Relaxed structures: BaRh2Si9

One point defect at a time was put into BaRh2Si9: Rh vacancy (site 1 of 2); Rh vacancy (site 2 of 2); H interstitial. The perfect cell has 48 atoms. Its lattice was held, and the atoms relaxed.

BaRh2Si9 (P-1), relaxed in r2SCAN:
{"group": "P-1", "cell": {"a": 6.234, "b": 6.254, "c": 11.121, "alpha": 89.89, "beta": 73.76, "gamma": 89.65}, "sites": [["Ba", "2i", 0.1869, 0.2493, 0.6262], ["Rh", "2i", 0.0687, 0.7505, 0.8636], ["Rh", "2i", 0.4304, 0.7502, 0.1383], ["Si", "2i", 0.0677, 0.2472, 0.318], ["Si", "2i", 0.0824, 0.8885, 0.0867], ["Si", "2i", 0.1703, 0.389, 0.913], ["Si", "2i", 0.2495, 0.7498, 0.5007], ["Si", "2i", 0.3271, 0.3891, 0.0892], ["Si", "2i", 0.3393, 0.5247, 0.3199], ["Si", "2i", 0.3407, 0.9754, 0.3198], ["Si", "2i", 0.386, 0.7471, 0.682], ["Si", "2i", 0.417, 0.8889, 0.9111]]}

BaRh2Si9 (P-1), relaxed in PBEsol:
{"group": "P-1", "cell": {"a": 6.19, "b": 6.209, "c": 11.096, "alpha": 89.91, "beta": 73.82, "gamma": 89.69}, "sites": [["Ba", "2i", 0.1867, 0.7503, 0.6264], ["Rh", "2i", 0.0673, 0.2497, 0.8645], ["Rh", "2i", 0.4314, 0.2498, 0.1382], ["Si", "2i", 0.0675, 0.7469, 0.3174], ["Si", "2i", 0.084, 0.3892, 0.0896], ["Si", "2i", 0.1725, 0.8889, 0.9107], ["Si", "2i", 0.2497, 0.2501, 0.501], ["Si", "2i", 0.3264, 0.8894, 0.0895], ["Si", "2i", 0.3399, 0.0252, 0.3198], ["Si", "2i", 0.3406, 0.4747, 0.3198], ["Si", "2i", 0.3845, 0.247, 0.6828], ["Si", "2i", 0.4151, 0.3897, 0.9102]]}

A neutral Rh vacancy (site 1 of 2) in BaRh2Si9 (P-1), 48-atom cell, relaxed in r2SCAN:
47
Lattice="6.1988 0.0027 6.2509 -6.2689 -0.0013 6.2578 3.1135 -10.6759 -0.0029" pbc="T T T"
Si 0.792 -0.946 0.694
Si 1.651 -7.293 1.438
Ba -0.02 -4.027 1.53
Rh 3.107 -9.184 1.559
Si 3.107 -5.369 1.563
Si -0.81 -0.942 2.431
Si 0.794 -9.708 2.45
Si 3.049 -3.392 2.957
Si -0.037 -7.26 3.215
Si 3.763 -9.854 3.757
Si 2.299 -0.854 3.814
Si 4.76 -3.39 4.65
Rh -0.029 -9.153 4.691
Ba 3.055 -6.663 4.666
Si -0.028 -5.36 4.697
Si -1.417 -3.403 4.687
Si 1.361 -3.385 4.693
Rh -0.038 -1.456 4.711
Si 2.286 -9.74 5.583
Si -2.363 -0.927 5.564
Si 3.895 -0.886 5.573
Si 6.144 -7.38 5.923
Si -0.021 -7.261 6.17
Si -3.121 -3.411 6.432
Si 3.068 -3.388 6.384
Si -0.854 -9.711 6.928
Si 5.436 -9.69 6.915
Si 0.765 -0.873 6.944
Rh 3.071 -9.205 7.82
Si 4.463 -7.268 7.759
Si 3.066 -5.321 7.811
Ba -0.041 -3.95 7.843
Rh -3.177 -1.454 7.815
Rh 3.09 -1.473 7.819
Si -1.707 -7.292 7.945
Si 1.676 -7.268 7.872
Si 0.705 -9.697 8.72
Si -0.851 -0.879 8.698
Si 3.09 -3.408 9.236
Si -0.005 -7.382 9.702
Si 3.86 -9.757 10.051
Si 2.267 -0.964 10.064
Si -0.065 -5.298 10.933
Rh -0.052 -1.491 10.929
Ba 3.086 -6.693 10.964
Si 1.385 -3.409 10.976
Si 2.381 -9.873 11.874

A neutral Rh vacancy (site 1 of 2) in BaRh2Si9 (P-1), 48-atom cell, relaxed in PBEsol:
47
Lattice="6.1575 -0.0006 6.2082 -6.2225 0.0007 6.2104 3.0962 -10.6569 -0.0006" pbc="T T T"
Si 0.793 -0.96 0.683
Si 1.654 -7.285 1.431
Si 3.087 -5.358 1.549
Ba -0.018 -4.006 1.519
Rh 3.09 -9.183 1.55
Si 0.797 -9.692 2.429
Si -0.808 -0.954 2.421
Si 3.038 -3.389 2.935
Si -0.031 -7.244 3.199
Si 3.812 -9.771 3.752
Si 2.268 -0.9 3.788
Ba 3.041 -6.638 4.636
Si -1.4 -3.38 4.649
Si 4.742 -3.39 4.619
Rh -0.023 -9.134 4.658
Si -0.029 -5.341 4.661
Si 1.349 -3.369 4.663
Rh -0.032 -1.432 4.675
Si 2.269 -9.688 5.54
Si -2.333 -0.925 5.525
Si 3.882 -0.932 5.534
Si 6.124 -7.397 5.879
Si -0.015 -7.246 6.119
Si 3.045 -3.39 6.348
Si -3.1 -3.397 6.384
Si 5.401 -9.677 6.829
Si -0.845 -9.693 6.884
Si 0.774 -0.896 6.897
Si 4.444 -7.269 7.698
Rh 3.057 -9.2 7.767
Si 1.665 -7.269 7.825
Si 3.052 -5.324 7.761
Ba -0.038 -3.94 7.785
Rh -3.148 -1.451 7.761
Rh 3.067 -1.472 7.762
Si -1.699 -7.282 7.885
Si -0.853 -0.902 8.636
Si 0.714 -9.679 8.693
Si 3.072 -3.401 9.165
Si -0.02 -7.403 9.641
Si 3.85 -9.708 9.985
Si 2.243 -0.963 9.991
Ba 3.067 -6.677 10.884
Si -0.054 -5.303 10.855
Si 1.368 -3.399 10.897
Rh -0.051 -1.474 10.854
Si 2.31 -9.801 11.774

A neutral Rh vacancy (site 2 of 2) in BaRh2Si9 (P-1), 48-atom cell, relaxed in r2SCAN:
47
Lattice="6.1988 0.0027 6.2509 -6.2689 -0.0013 6.2578 3.1135 -10.6759 -0.0029" pbc="T T T"
Si 0.747 -0.88 0.667
Rh 3.098 -9.21 1.584
Si 1.687 -7.279 1.568
Ba 0.001 -4.011 1.599
Si 0.77 -9.745 2.441
Si -0.81 -0.931 2.446
Si 3.152 -3.4 2.97
Si -0.02 -7.269 3.309
Si 3.892 -9.745 3.819
Si 2.288 -0.949 3.805
Si 4.927 -3.274 4.629
Rh -0.033 -9.218 4.7
Rh 6.211 -9.172 4.681
Ba 3.112 -6.668 4.69
Si -0.037 -5.305 4.691
Si -1.504 -3.39 4.671
Si 1.442 -3.393 4.706
Rh -0.028 -1.493 4.693
Si 2.295 -9.76 5.549
Si -2.35 -0.95 5.574
Si 3.83 -0.918 5.586
Si -0.048 -7.268 6.077
Si 6.195 -7.245 6.113
Si -3.205 -3.4 6.41
Si 3.168 -3.412 6.396
Si 5.404 -9.727 6.936
Si 0.757 -0.928 6.94
Si -0.84 -9.736 6.955
Rh 3.083 -9.219 7.789
Si -1.748 -7.284 7.822
Si 1.663 -7.29 7.768
Si -3.163 -5.339 7.814
Si 3.072 -5.347 7.817
Ba -0.058 -4.01 7.78
Rh -3.164 -1.47 7.82
Rh 3.07 -1.503 7.815
Si 4.487 -7.283 7.854
Si 0.757 -9.714 8.689
Si -0.81 -0.883 8.715
Si 2.978 -3.417 9.23
Si -0.04 -7.245 9.514
Si 3.814 -9.891 10.037
Si 2.292 -0.946 10.049
Ba 3.033 -6.748 10.942
Si -0.049 -5.328 10.943
Si 1.228 -3.269 11.001
Si 2.287 -9.882 11.851

A neutral Rh vacancy (site 2 of 2) in BaRh2Si9 (P-1), 48-atom cell, relaxed in PBEsol:
47
Lattice="6.1575 -0.0006 6.2082 -6.2225 0.0007 6.2104 3.0962 -10.6569 -0.0006" pbc="T T T"
Si 0.744 -0.936 0.603
Rh 3.08 -9.213 1.565
Si 1.685 -7.28 1.555
Ba 0.006 -4.01 1.586
Si 0.78 -9.73 2.425
Si -0.803 -0.957 2.415
Si 3.137 -3.395 2.951
Si -0.014 -7.264 3.29
Si 3.884 -9.706 3.79
Si 2.269 -0.956 3.779
Si -1.483 -3.379 4.631
Si 4.911 -3.213 4.59
Rh -0.031 -9.21 4.665
Rh 6.177 -9.156 4.652
Ba 3.095 -6.661 4.66
Si -0.031 -5.299 4.66
Si 1.428 -3.384 4.68
Rh -0.024 -1.484 4.659
Si 2.275 -9.723 5.514
Si -2.325 -0.957 5.532
Si 3.853 -0.942 5.541
Si -0.042 -7.266 6.033
Si 6.158 -7.226 6.062
Si -3.184 -3.392 6.365
Si 3.153 -3.413 6.356
Si -0.841 -9.734 6.904
Si 5.363 -9.71 6.884
Si 0.756 -0.953 6.903
Rh 3.068 -9.22 7.745
Si 1.661 -7.293 7.715
Ba -0.055 -4.008 7.728
Si -1.737 -7.284 7.765
Si 4.459 -7.286 7.803
Si -3.135 -5.332 7.76
Si 3.056 -5.347 7.761
Rh -3.139 -1.468 7.763
Rh 3.052 -1.502 7.759
Si 0.772 -9.71 8.632
Si -0.802 -0.934 8.707
Si 2.958 -3.417 9.161
Si -0.037 -7.229 9.453
Si 3.827 -9.794 9.978
Si 2.236 -0.961 9.98
Ba 3.016 -6.697 10.864
Si -0.046 -5.297 10.863
Si 1.208 -3.208 10.929
Si 2.244 -9.785 11.758

A neutral H interstitial in BaRh2Si9 (P-1), 48-atom cell, relaxed in r2SCAN:
49
Lattice="6.1988 0.0027 6.2509 -6.2689 -0.0013 6.2578 3.1135 -10.6759 -0.0029" pbc="T T T"
Si 0.813 -0.934 0.688
Rh 3.144 -9.207 1.548
Si 1.741 -7.274 1.566
Ba 0.036 -4.006 1.56
Si -0.825 -0.99 2.399
Si 0.838 -9.74 2.467
Si 3.126 -3.424 2.971
Si 0.019 -7.258 3.285
Si 3.755 -9.888 3.736
Si 2.337 -0.939 3.8
Rh -0.001 -9.183 4.693
Rh 6.263 -9.146 4.723
H 4.619 -8.824 4.727
Ba 3.099 -6.681 4.68
Si 0 -5.332 4.695
Si -1.412 -3.405 4.672
Si 1.421 -3.401 4.703
Si 4.823 -3.397 4.665
Rh 0.005 -1.47 4.686
Si 2.273 -9.769 5.585
Si -2.34 -0.95 5.572
Si 3.906 -0.94 5.564
Si -0.006 -7.261 6.103
Si 6.257 -7.215 6.136
Si -3.109 -3.43 6.411
Si 3.12 -3.43 6.395
Si -0.804 -9.755 6.944
Si 0.776 -0.917 6.943
Si 5.469 -9.778 6.985
Rh 3.119 -9.209 7.795
Si -1.692 -7.291 7.849
Si 1.712 -7.28 7.78
Si 4.531 -7.281 7.828
Si -3.107 -5.355 7.827
Si 3.116 -5.349 7.812
Ba -0.003 -3.969 7.816
Rh -3.139 -1.504 7.817
Rh 3.097 -1.513 7.811
Si 0.784 -9.739 8.693
Si -0.814 -0.922 8.692
Si 3.09 -3.433 9.23
Si 0.036 -7.231 9.509
Si 3.887 -9.76 10.054
Si 2.286 -0.946 10.064
Ba 3.1 -6.707 10.95
Si -0.025 -5.326 10.942
Rh -0.037 -1.47 10.944
Si 1.388 -3.394 10.965
Si 2.307 -9.769 11.807

A neutral H interstitial in BaRh2Si9 (P-1), 48-atom cell, relaxed in PBEsol:
49
Lattice="6.1575 -0.0006 6.2082 -6.2225 0.0007 6.2104 3.0962 -10.6569 -0.0006" pbc="T T T"
Si 0.821 -0.957 0.681
Rh 3.129 -9.197 1.532
Si 1.736 -7.268 1.547
Ba 0.037 -3.997 1.544
Si -0.825 -1.012 2.388
Si 0.86 -9.714 2.457
Si 3.107 -3.419 2.941
Si 0.021 -7.244 3.26
Si 3.778 -9.842 3.708
Si 2.32 -0.952 3.773
Ba 3.079 -6.667 4.637
Si -1.393 -3.389 4.631
Si 4.795 -3.386 4.627
Rh 0.008 -1.454 4.648
Rh 0.008 -9.165 4.657
Rh 6.202 -9.138 4.683
Si 0.003 -5.319 4.656
Si 1.407 -3.387 4.667
H 4.566 -8.819 4.872
Si 2.262 -9.722 5.542
Si -2.308 -0.955 5.526
Si 3.896 -0.954 5.531
Si 0.002 -7.246 6.051
Si 6.218 -7.205 6.081
Si -3.085 -3.419 6.363
Si 3.098 -3.428 6.351
Si 5.432 -9.758 6.946
Si -0.798 -9.73 6.887
Si 0.784 -0.941 6.89
Rh 3.104 -9.204 7.743
Si 1.708 -7.278 7.723
Si -1.68 -7.28 7.787
Si 4.501 -7.28 7.769
Si -3.08 -5.345 7.761
Si 3.099 -5.346 7.754
Ba 0.002 -3.962 7.756
Rh -3.112 -1.498 7.755
Rh 3.074 -1.514 7.752
Si 0.796 -9.712 8.634
Si -0.821 -0.948 8.628
Si 3.074 -3.429 9.157
Si 0.031 -7.222 9.445
Si 3.881 -9.718 9.982
Si 2.264 -0.954 9.984
Ba 3.084 -6.697 10.866
Si -0.02 -5.313 10.858
Si 1.378 -3.381 10.886
Rh -0.032 -1.459 10.862
Si 2.281 -9.728 11.722
